Relaxed structures: TiVCSi

One point defect at a time was put into TiVCSi: Ti vacancy (4-fold site); V vacancy (12-fold site); C interstitial. The perfect cell has 32 atoms. Its lattice was held, and the atoms relaxed.

TiVCSi (Pmm2), relaxed in PBEsol:
{"group": "Pmm2", "cell": {"a": 2.857, "b": 5.506, "c": 6.289}, "sites": [["C", "2g", 0, 0.2452, 0.3633], ["Si", "2h", 0.5, 0.2208, 0.8359], ["Ti", "1b", 0, 0.5, 0.1034], ["Ti", "1d", 0.5, 0.5, 0.4953], ["V", "1a", 0, 0, 0.1254], ["V", "1c", 0.5, 0, 0.4716]]}

A neutral Ti vacancy (4-fold site) in TiVCSi (Pmm2), 32-atom cell, relaxed in r2SCAN:
{"group": "Fmm2", "cell": {"a": 11.082, "b": 11.58, "c": 12.612}, "sites": [["C", "16e", 0.1275, 0.1246, 0.6907], ["C", "16e", 0.1313, 0.139, 0.2022], ["Si", "8d", 0.129, 0, 0.9649], ["Si", "8d", 0.1461, 0, 0.4581], ["Si", "16e", 0.1415, 0.2478, 0.4529], ["Ti", "4a", 0, 0, 0.624], ["Ti", "8c", 0, 0.1181, 0.3186], ["Ti", "8c", 0, 0.1287, 0.822], ["Ti", "8c", 0, 0.2369, 0.124], ["V", "8b", 0.25, 0.25, 0.1367], ["V", "8d", 0.2403, 0, 0.1415], ["V", "16e", 0.2463, 0.1176, 0.8115]]}

A neutral Ti vacancy (4-fold site) in TiVCSi (Pmm2), 32-atom cell, relaxed in PBEsol:
{"group": "Fmm2", "cell": {"a": 11.011, "b": 11.429, "c": 12.577}, "sites": [["C", "16e", 0.1279, 0.1246, 0.6899], ["C", "16e", 0.1318, 0.14, 0.2029], ["Si", "8d", 0.1263, 0, 0.9665], ["Si", "8d", 0.1463, 0, 0.4593], ["Si", "16e", 0.1392, 0.2476, 0.4528], ["Ti", "4a", 0, 0, 0.6231], ["Ti", "8c", 0, 0.118, 0.318], ["Ti", "8c", 0, 0.1261, 0.8199], ["Ti", "8c", 0, 0.238, 0.1248], ["V", "8b", 0.25, 0.25, 0.1348], ["V", "8d", 0.2397, 0, 0.1411], ["V", "16e", 0.2456, 0.118, 0.8125]]}

A neutral V vacancy (12-fold site) in TiVCSi (Pmm2), 32-atom cell, relaxed in r2SCAN:
{"group": "Fmm2", "cell": {"a": 11.082, "b": 11.58, "c": 12.612}, "sites": [["C", "8d", 0.1245, 0, 0.3219], ["C", "8d", 0.126, 0, 0.7948], ["C", "16e", 0.1227, 0.2496, 0.8235], ["Si", "16e", 0.108, 0.1204, 0.0826], ["Si", "16e", 0.1086, 0.122, 0.5802], ["Ti", "8b", 0.25, 0.25, 0.4544], ["Ti", "8d", 0.239, 0, 0.9458], ["Ti", "16e", 0.2497, 0.1269, 0.2514], ["V", "4a", 0, 0, 0.4353], ["V", "8c", 0, 0.1169, 0.7707], ["V", "8c", 0, 0.1267, 0.2663], ["V", "8c", 0, 0.2468, 0.9403]]}

A neutral V vacancy (12-fold site) in TiVCSi (Pmm2), 32-atom cell, relaxed in PBEsol:
{"group": "Fmm2", "cell": {"a": 11.011, "b": 11.429, "c": 12.577}, "sites": [["C", "8d", 0.1242, 0, 0.323], ["C", "8d", 0.1261, 0, 0.7915], ["C", "16e", 0.1222, 0.25, 0.8236], ["Si", "16e", 0.1093, 0.1244, 0.0839], ["Si", "16e", 0.1103, 0.1225, 0.581], ["Ti", "8b", 0.25, 0.25, 0.4522], ["Ti", "8d", 0.2376, 0, 0.9454], ["Ti", "16e", 0.249, 0.1272, 0.2516], ["V", "4a", 0, 0, 0.4373], ["V", "8c", 0, 0.1181, 0.7696], ["V", "8c", 0, 0.1264, 0.2655], ["V", "8c", 0, 0.246, 0.9412]]}

A neutral C interstitial in TiVCSi (Pmm2), 32-atom cell, relaxed in r2SCAN:
33
Lattice="-5.7899 5.5412 0 5.7899 5.5412 0 0 -5.5412 -6.3058" pbc="T T T"
Si -1.378 -1.189 -5.245
Si 1.378 -1.189 -5.245
Si -4.358 1.194 -5.232
Si -1.462 1.227 -5.243
Si 1.462 1.227 -5.243
Si 4.358 1.194 -5.232
Si -1.387 4.328 -5.248
Si 1.387 4.328 -5.248
C 0 -1.345 -3.697
Ti -4.331 2.71 -3.058
Ti 4.331 2.71 -3.058
Ti -1.455 2.78 -3.083
Ti 1.455 2.78 -3.083
V -1.427 0.019 -2.922
V 1.427 0.019 -2.922
V -1.45 5.534 -2.912
V 1.45 5.534 -2.912
C 0 1.373 -2.265
C -2.906 4.189 -2.257
C 0 4.177 -2.259
C 2.906 4.189 -2.257
C 0 -1.384 -2.221
C -2.884 1.364 -2.245
C 2.884 1.364 -2.245
C 0 6.875 -2.238
V 0 0.035 -0.761
V -2.894 5.57 -0.755
V 2.894 5.57 -0.755
V 0 5.486 -0.745
Ti -2.838 2.807 -0.552
Ti 0 2.754 -0.638
Ti 2.838 2.807 -0.552
Ti 0 8.261 -0.611

A neutral C interstitial in TiVCSi (Pmm2), 32-atom cell, relaxed in PBEsol:
33
Lattice="-5.7143 5.5057 0 5.7143 5.5057 0 0 -5.5057 -6.2887" pbc="T T T"
Si -1.385 -1.207 -5.232
Si 1.385 -1.207 -5.232
Si -4.303 1.208 -5.207
Si -1.441 1.233 -5.219
Si 1.441 1.233 -5.219
Si 4.303 1.208 -5.207
Si -1.379 4.286 -5.227
Si 1.379 4.286 -5.227
C 0 -1.332 -3.695
Ti -1.433 2.764 -3.073
Ti 1.433 2.764 -3.073
Ti -4.276 2.701 -3.038
Ti 4.276 2.701 -3.038
V -1.414 0.017 -2.932
V 1.414 0.017 -2.932
V -1.43 5.501 -2.923
V 1.43 5.501 -2.923
C 0 1.362 -2.254
C 0 4.155 -2.253
C 0 -1.368 -2.215
C -2.846 1.348 -2.237
C 2.846 1.348 -2.237
C -2.865 4.167 -2.249
C 2.865 4.167 -2.249
C 0 6.828 -2.226
V 0 0.037 -0.752
V -2.856 5.529 -0.741
V 0 5.452 -0.736
V 2.856 5.529 -0.741
Ti 0 2.743 -0.641
Ti -2.806 2.779 -0.573
Ti 2.806 2.779 -0.573
Ti 0 8.214 -0.613
